Computed properties of Zn2RuGa3 (R-3m)

This crystal was modelled from Mg2RuGa3 (R-3m) by replacing Mg by Zn.

Our DFT code relaxed the cell in PBEsol, with our DFT code's soft PAW datasets, plane waves to 420 eV, Gaussian smearing of 0.1 eV. A copy was also relaxed with the machine-learned potential PET-OMat-S.

Computing times, on virtual CPUs of a shared AMD EPYC server
Method | k-points | One run
PBEsol (our DFT code) | 9×9×9 | 34 s on 1 CPU
r2SCAN (our DFT code) | 9×9×9 | 48 s on 1 CPU
mBEEF (VASP) | 9×9×9 | not given
HSE06 (our DFT code) | 7×7×7 | 78 s on 4 CPUs
HSE12 (our DFT code) | 7×7×7 | 90 s on 4 CPUs
PET-OMat-S | n/a | under 1 s on 1 CPU
PBEsol+DMFT (w2dynamics) | 10×10×10 | not given
One run is the wall time to compute the 6-atom cell from scratch, at fixed geometry with those k-points, plus any analysis of its bands, orbitals and charges, which differs between methods. DMFT's k-points and times are for primitive cells, which can have fewer atoms, and one run covers its bands and all the iterations of its loop.

A machine-learned potential finds that this structure, once disturbed, distorts and gains at least 86 meV per atom. The plasma energy is the unscreened one, from the bands' slopes on the Fermi surface, which was sampled on a fine grid of its own, and not on the k-mesh. It is not the plasmon's energy, which is shifted by transitions between bands. Among metals that have been measured, Drude fits to optical data mostly come within 10% of such values for simple and noble metals. They are up to about 40% lower for transition metals and their compounds, and lower still for strongly correlated ones. The mean over directions is a root mean square. The product ρλ of resistivity and mean free path follows from the Fermi surface alone, which was sampled on a fine grid of its own, and not on the k-mesh. It assumes one mean free path λ for all electrons, and gives neither ρ nor λ by itself. The smaller it is, the less resistivity a thin film's or wire's surfaces add. As a guide to real films it is rough: among metals that have been measured, fits to resistivity against thickness match it for some, and are larger for most, at times tenfold. The mean over directions is a harmonic one.

Formation energy (eV/atom): PBEsol gives −0.047, PET-OMat-S gives −0.038
Volume per atom (Å³): PBEsol gives 15.42, PET-OMat-S gives 16.17
Drude plasma energy (mean over directions), in eV: PBEsol gives 4.06
Resistivity times mean free path, ρλ (mean over directions), in 10⁻¹⁶ Ω m²: PBEsol gives 19.3

It has no band gap in PBEsol. It has none in HSE06 or HSE12 either. Dynamical mean-field theory (PBEsol+DMFT in w2dynamics; U = 4.7 eV and J = 0.62 eV on Ru d) describes the paramagnet at 600 K. Such results depend on U and J. The paramagnet is a Fermi liquid. It has a mass enhancement of 1.1 and no large unscreened d moment.

At 0 K, PBEsol finds it unstable, with imaginary vibration at the zone centre (down to 82i cm⁻¹).

data_Zn2RuGa3
_symmetry_space_group_name_H-M 'R-3m'
_symmetry_Int_Tables_number 166
_cell_length_a 5.227
_cell_length_b 5.227
_cell_length_c 11.731
_cell_angle_alpha 90
_cell_angle_beta 90
_cell_angle_gamma 120
loop_
_atom_site_label
_atom_site_fract_x
_atom_site_fract_y
_atom_site_fract_z
Zn1 0 0 0.3736
Ga1 0 0.5 0.5
Ru1 0 0 0